Relaxed structures: VPtS2Se2

Biaxial strain was applied to VPtS2Se2 in the (0001) plane. Positive strain is tensile. Indices refer to the conventional cell of the ordered crystal (P-3m1). The atoms and the rest of the lattice relaxed, so that the only stress is the imposed one.

VPtS2Se2 (P-3m1), spin-polarized, unstable to distortion according to a learned potential, relaxed in PBE+D3(BJ) (VASP):
{"group": "P-3m1", "cell": {"a": 3.514, "c": 20.976}, "sites": [["Pt", "2c", 0, 0, 0.2361], ["S", "2d", "1/3", "2/3", 0.0623], ["S", "2d", "1/3", "2/3", 0.8239], ["Se", "2d", "1/3", "2/3", 0.3037], ["Se", "2d", "1/3", "2/3", 0.5705], ["V", "1a", 0, 0, 0], ["V", "1b", 0, 0, 0.5]]}

VPtS2Se2 (P-3m1), -1.6% biaxial strain in the (0001) plane, spin-polarized, relaxed in PBE+D3(BJ) (VASP):
{"group": "P-3m1", "cell": {"a": 3.458, "c": 21.493}, "sites": [["Pt", "2c", 0, 0, 0.2333], ["S", "2d", "1/3", "2/3", 0.0619], ["S", "2d", "1/3", "2/3", 0.8264], ["Se", "2d", "1/3", "2/3", 0.3014], ["Se", "2d", "1/3", "2/3", 0.5703], ["V", "1a", 0, 0, 0], ["V", "1b", 0, 0, 0.5]]}

VPtS2Se2 (P-3m1), -0.8% biaxial strain in the (0001) plane, spin-polarized, relaxed in PBE+D3(BJ) (VASP):
{"group": "P-3m1", "cell": {"a": 3.486, "c": 21.251}, "sites": [["Pt", "2c", 0, 0, 0.2345], ["S", "2d", "1/3", "2/3", 0.062], ["S", "2d", "1/3", "2/3", 0.8253], ["Se", "2d", "1/3", "2/3", 0.3023], ["Se", "2d", "1/3", "2/3", 0.5704], ["V", "1a", 0, 0, 0], ["V", "1b", 0, 0, 0.5]]}

VPtS2Se2 (P-3m1), +0.8% biaxial strain in the (0001) plane, spin-polarized, relaxed in PBE+D3(BJ) (VASP):
{"group": "P-3m1", "cell": {"a": 3.542, "c": 20.739}, "sites": [["Pt", "2c", 0, 0, 0.2373], ["S", "2d", "1/3", "2/3", 0.0624], ["S", "2d", "1/3", "2/3", 0.8226], ["Se", "2d", "1/3", "2/3", 0.3047], ["Se", "2d", "1/3", "2/3", 0.5706], ["V", "1a", 0, 0, 0], ["V", "1b", 0, 0, 0.5]]}

VPtS2Se2 (P-3m1), +1.6% biaxial strain in the (0001) plane, spin-polarized, relaxed in PBE+D3(BJ) (VASP):
{"group": "P-3m1", "cell": {"a": 3.57, "c": 20.548}, "sites": [["Pt", "2c", 0, 0, 0.2379], ["S", "2d", "1/3", "2/3", 0.0623], ["S", "2d", "1/3", "2/3", 0.8219], ["Se", "2d", "1/3", "2/3", 0.3049], ["Se", "2d", "1/3", "2/3", 0.5706], ["V", "1a", 0, 0, 0], ["V", "1b", 0, 0, 0.5]]}

VPtS2Se2 (P-3m1), +1.6% biaxial strain in the (0001) plane, other dimensions held, spin-polarized, relaxed in PBE+D3(BJ) (VASP):
{"group": "P-3m1", "cell": {"a": 3.57, "c": 20.979}, "sites": [["Pt", "2c", 0, 0, 0.2374], ["S", "2d", "1/3", "2/3", 0.0613], ["S", "2d", "1/3", "2/3", 0.8214], ["Se", "2d", "1/3", "2/3", 0.3034], ["Se", "2d", "1/3", "2/3", 0.5696], ["V", "1a", 0, 0, 0], ["V", "1b", 0, 0, 0.5]]}
